Crystal record: ZrTiNb2I12 (C2/m)

ZrTiNb2I12 was built from ZrVI6 (P-31m) by replacing V by Nb, then replacing 50% of the Zr by Ti in an ordered pattern.

How was it computed?
r2SCAN+D3(BJ): meta-GGA DFT (VASP), gave the structure
HSE06+D3(BJ): hybrid DFT (VASP), at the r2SCAN+D3(BJ) geometry

Computing times, on virtual CPUs of a shared Intel Xeon server
Method | k-points | One run
r2SCAN+D3(BJ) (VASP) | 5×5×5 | not given
r2SCAN+D3(BJ) (GPAW) | 5×5×5 | 1.7 h on 8 CPUs
MS-B86bl (VASP) | 5×5×5 | not given
HSE06+D3(BJ) (VASP) | 3×3×3 | not given
PBEsol+DMFT (w2dynamics) | 6×4×4 | not given
One run is the wall time to compute the 16-atom cell from scratch, at fixed geometry with those k-points, plus any analysis of its bands, orbitals and charges, which differs between methods. DMFT's k-points and times are for primitive cells, which can have fewer atoms, and one run covers its bands and all the iterations of its loop.

r2SCAN+D3(BJ) tends to overstate a metal's moments. r2SCAN+D3(BJ) often misses the gap of magnetic compounds like this one. The formation energy's elemental references include the I2 molecule. The density of states is a broadened average over interpolated bands, and can be 20% or more from the value at the Fermi level itself. The spins were started parallel, and another order may lie lower.

Where are the atoms?
The crystal is monoclinic (C2/m). Its primitive cell in extended XYZ format, in Å:
16
Lattice="7.2359 0 -0.0029 -3.6207 6.2682 6.3454 3.6152 -6.2682 6.3426" pbc="T T T"
Nb 7.233 0 3.14
Nb -0.002 0 9.545
Ti 0 0 0
Zr -0.003 0 6.344
I 2.339 0 1.581
I 2.38 0 7.978
I 4.85 0 4.707
I 4.891 0 11.104
I 9.676 -4.24 7.922
I -1.19 2.064 7.976
I -2.446 4.24 4.763
I 8.42 -2.064 4.709
I 6.046 -2.064 7.973
I 2.44 4.24 7.925
I 1.184 2.064 4.712
I 4.79 -4.24 4.76

What does the calculation predict?
Method | Formation energy (eV/atom) | Spin moment per atom (μB) | Volume per atom (Å³) | Density of states within 0.4 eV of E_F (states/eV per atom)
r2SCAN+D3(BJ) | −1.037 | 0.05 | 35.97 | 0.82
HSE06+D3(BJ) | n/a | 0.25 | n/a | n/a

It has no band gap in r2SCAN+D3(BJ), and the states at the Fermi level are mainly Nb d and Ti d. In GPAW, r2SCAN+D3(BJ) converged to another spin state. Dynamical mean-field theory (PBEsol+DMFT in w2dynamics; U = 3.1 eV and J = 0.48 eV on Nb d; U = 4.6 eV and J = 0.57 eV on Ti d; a static U of 3 eV on I p) describes the paramagnet at 600 K. Such results depend on U and J, and some true Mott insulators stay metals. The paramagnet is a bad metal, in which d electrons of Nb scatter too strongly to form quasiparticles, so it has no mass enhancement. It has unscreened d moments of up to 1.8 μB.